Relaxed structures: Li3Bi

One point defect at a time was put into Li3Bi: Li vacancy (next to 4 Bi and 4 Li); Bi vacancy. The perfect cell has 32 atoms. Its lattice was held, and the atoms relaxed.

A neutral Li vacancy (next to 4 Bi and 4 Li) in Li3Bi (Fm-3m), 32-atom cell, spin-polarized, relaxed in PBE (GPAW):
{"group": "F-43m", "cell": {"a": 13.455}, "sites": [["Bi", "16e", 0.1239, 0.1239, 0.6239], ["Bi", "16e", 0.1266, 0.1266, 0.1266], ["Li", "4a", 0, 0, 0], ["Li", "4b", 0, 0, 0.5], ["Li", "4c", 0.25, 0.25, 0.25], ["Li", "16e", 0.1245, 0.1245, 0.3755], ["Li", "16e", 0.1592, 0.1592, 0.8408], ["Li", "24f", 0, 0, 0.243], ["Li", "24g", 0.0066, 0.25, 0.25]]}

A neutral Bi vacancy in Li3Bi (Fm-3m), 32-atom cell, spin-polarized, relaxed in PBE (GPAW):
{"group": "Fm-3m", "cell": {"a": 13.455}, "sites": [["Bi", "4b", 0, 0, 0.5], ["Bi", "24d", 0, 0.25, 0.25], ["Li", "8c", 0.25, 0.25, 0.25], ["Li", "24e", 0, 0, 0.2638], ["Li", "32f", 0.1211, 0.1211, 0.1211], ["Li", "32f", 0.1276, 0.1276, 0.3724]]}
